Relaxed structures: Ta3Nb2C5

The amount of W in Ta3Nb2C5 was varied, by putting it in place of one Ta atom (site 1 of 2) in cells of 30 and 20 atoms. In each cell the atoms and the lattice relaxed.

Ta3Nb2C5 (C2/m), relaxed in r2SCAN+rVV10 (VASP):
{"group": "C2/m", "cell": {"a": 10.484, "b": 3.159, "c": 7.739, "beta": 119.51}, "sites": [["C", "2c", 0, 0, 0.5], ["C", "4i", 0.0971, 0.5, 0.899], ["C", "4i", 0.1991, 0, 0.3019], ["Nb", "4i", 0.2015, 0, 0.804], ["Ta", "2a", 0, 0, 0], ["Ta", "4i", 0.0985, 0.5, 0.4005]]}

W substituting for Ta (site 1 of 2) in Ta3Nb2C5 (C2/m), 11.1% W, relaxed in PBEsol (VASP):
{"group": "C2/m", "cell": {"a": 10.411, "b": 9.419, "c": 7.687, "beta": 119.5}, "sites": [["C", "2c", 0, 0, 0.5], ["C", "4h", 0, 0.3325, 0.5], ["C", "4i", 0.0972, 0.5, 0.899], ["C", "4i", 0.1987, 0, 0.2995], ["C", "8j", 0.0974, 0.1663, 0.8994], ["C", "8j", 0.1995, 0.3332, 0.3012], ["Nb", "4i", 0.2012, 0, 0.805], ["Nb", "8j", 0.2023, 0.3347, 0.8033], ["Ta", "4g", 0, 0.3325, 0], ["Ta", "4i", 0.0984, 0.5, 0.3994], ["Ta", "8j", 0.099, 0.1659, 0.3997], ["W", "2a", 0, 0, 0]]}

W substituting for Ta (site 1 of 2) in Ta3Nb2C5 (C2/m), 16.7% W, relaxed in PBEsol (VASP):
20
Lattice="-5.2022 -1.5682 0.0006 0.0001 -6.273 0.0004 1.4181 1.5678 6.6835" pbc="T T T"
Ta 0 -3.137 0
W 0 0 0
C -1.391 -4.71 0.68
C -1.393 -1.561 0.669
Nb -2.832 -6.278 1.313
Nb -2.857 -3.127 1.31
C -4.265 -4.7 2.01
C -4.268 -1.571 2.003
Ta -0.475 -4.709 2.664
Ta -0.49 -1.566 2.677
C -1.892 -3.137 3.342
C -1.892 0 3.342
Ta -3.294 -4.707 4.008
Ta -3.309 -1.565 4.02
C 0.484 -4.702 4.682
C 0.481 -1.573 4.674
Nb -0.927 -3.146 5.375
Nb -0.952 0.004 5.372
C -2.392 -4.713 6.016
C -2.393 -1.563 6.004

W substituting for Ta (site 1 of 2) in Ta3Nb2C5 (C2/m), 16.7% W, relaxed in r2SCAN+rVV10 (VASP):
20
Lattice="-5.2301 -1.5757 0.0001 0.0004 -6.3044 -0.0004 1.426 1.5764 6.7164" pbc="T T T"
Ta 0 -3.152 0
W 0 0 0
C -1.397 -4.727 0.69
C -1.394 -1.572 0.677
Nb -2.847 -6.313 1.303
Nb -2.892 -3.132 1.304
C -4.292 -4.722 2.023
C -4.292 -1.578 2.022
Ta -0.479 -4.737 2.662
Ta -0.502 -1.571 2.688
C -1.902 -3.152 3.358
C -1.902 0 3.358
Ta -3.302 -4.732 4.028
Ta -3.325 -1.567 4.054
C 0.489 -4.726 4.694
C 0.488 -1.581 4.693
Nb -0.912 -3.172 5.412
Nb -0.957 0.009 5.413
C -2.409 -4.731 6.039
C -2.406 -1.577 6.026
